Relaxed structures: Ga3As2Sb

One point defect at a time was put into Ga3As2Sb: Ga vacancy (site 4 of 4); Sb interstitial. The perfect cell has 24 atoms. Its lattice was held, and the atoms relaxed.

A neutral Ga vacancy (site 4 of 4) in Ga3As2Sb (R3), 24-atom cell, spin-polarized, relaxed in r2SCAN (VASP):
23
Lattice="-3.5535 -6.1548 0 3.5535 -6.1548 0 0 4.1032 13.5525" pbc="T T T"
Ga -1.305 -6.131 0.194
Ga 2.408 -4.219 0.194
Ga -1.104 -1.959 0.194
As -1.178 -6.173 2.623
As 2.382 -4.088 2.623
As -1.204 -2.048 2.623
Ga 0 0 3.297
Ga 0 -4.103 3.365
Sb 0 -8.206 5.457
As 0 -4.103 5.904
Sb 0 0 5.943
Ga -1.049 -6.154 6.796
Ga 2.301 -3.987 6.796
Ga -1.251 -2.169 6.796
As -1.146 -6.17 9.285
As 2.363 -4.062 9.285
As -1.217 -2.078 9.285
Ga 0 0 10.006
Ga 0 -4.103 10.102
Ga 0 -8.206 10.202
As 0 -8.206 12.737
Sb 0 0 12.68
Sb 0 -4.103 12.754

A neutral Ga vacancy (site 4 of 4) in Ga3As2Sb (R3), 24-atom cell, spin-polarized, relaxed in PBEsol (GPAW) (doubtful):
23
Lattice="-3.5595 -6.1653 0 3.5595 -6.1653 0 0 4.1102 13.5611" pbc="T T T"
Ga -1.287 -6.157 0.229
Ga 2.416 -4.202 0.229
Ga -1.129 -1.972 0.229
As -1.121 -6.281 2.688
As 2.44 -3.996 2.688
As -1.319 -2.054 2.688
Ga 0 -4.11 3.336
Ga 0 0 3.262
Sb 0 -8.22 5.334
As 0 -4.11 5.889
Sb 0 0 5.928
Ga -1.043 -6.198 6.771
Ga 2.329 -3.97 6.771
Ga -1.286 -2.163 6.771
As -1.148 -6.193 9.284
As 2.378 -4.063 9.284
As -1.23 -2.075 9.284
Ga 0 0 10.017
Ga 0 -4.11 10.082
Ga 0 -8.22 10.235
Sb 0 -4.11 12.742
Sb 0 0 12.712
As 0 -8.22 12.781

A neutral Sb interstitial in Ga3As2Sb (R3), 24-atom cell, relaxed in r2SCAN (VASP):
25
Lattice="-3.5535 -6.1548 0 3.5535 -6.1548 0 0 4.1032 13.5525" pbc="T T T"
Ga -1.12 -10.359 0.017
Ga -1.308 -5.897 0.219
Ga -1.009 -1.836 0.306
Ga -1.417 -8.487 2.285
As 1.809 -4.939 2.263
As -1.379 -6.003 2.652
As -0.625 -1.945 2.73
Ga -0.071 -4.182 3.616
Ga 0.017 0.371 3.606
Sb 0.676 -9.063 3.767
As 0.057 -3.932 6.094
Sb 0.025 -7.992 6.248
Sb -0.004 0.163 6.196
Ga -1.116 -5.802 7.06
Ga 2.268 -3.922 7.089
Ga -1.089 -2.032 7.091
As -1.115 -6.028 9.519
As 2.358 -3.987 9.523
As -1.117 -2 9.533
Ga 0.027 0.108 10.142
Ga 0.055 -8.127 10.263
Ga 0.042 -4.013 10.411
As 0.071 -8.166 12.737
Sb 0.01 0.163 12.736
Sb 0.054 -3.954 13.085

A neutral Sb interstitial in Ga3As2Sb (R3), 24-atom cell, relaxed in PBEsol (GPAW):
25
Lattice="-3.5595 -6.1653 0 3.5595 -6.1653 0 0 4.1102 13.5611" pbc="T T T"
Ga -1.061 -10.411 0.029
Ga -1.251 -5.933 0.29
Ga -0.987 -1.884 0.338
Ga -1.698 -8.568 2.094
As 1.742 -5.1 2.245
As -1.303 -6.084 2.741
As -0.737 -1.795 2.806
Sb 0.511 -8.946 3.633
Ga -0.114 -4.088 3.604
Ga 0.11 0.662 3.651
As 0.082 -3.954 6.09
Sb 0.043 -8.034 6.223
Sb 0.015 0.157 6.204
Ga -1.102 -5.836 7.062
Ga 2.302 -3.944 7.106
Ga -1.075 -2.051 7.066
As -1.096 -6.059 9.535
As -1.108 -2.011 9.526
As 2.376 -4 9.551
Ga 0.042 0.097 10.157
Ga 0.078 -8.153 10.288
Ga 0.048 -4.026 10.425
As 0.131 -8.23 12.771
Sb 0.057 0.127 12.762
Sb 0.087 -3.986 13.093
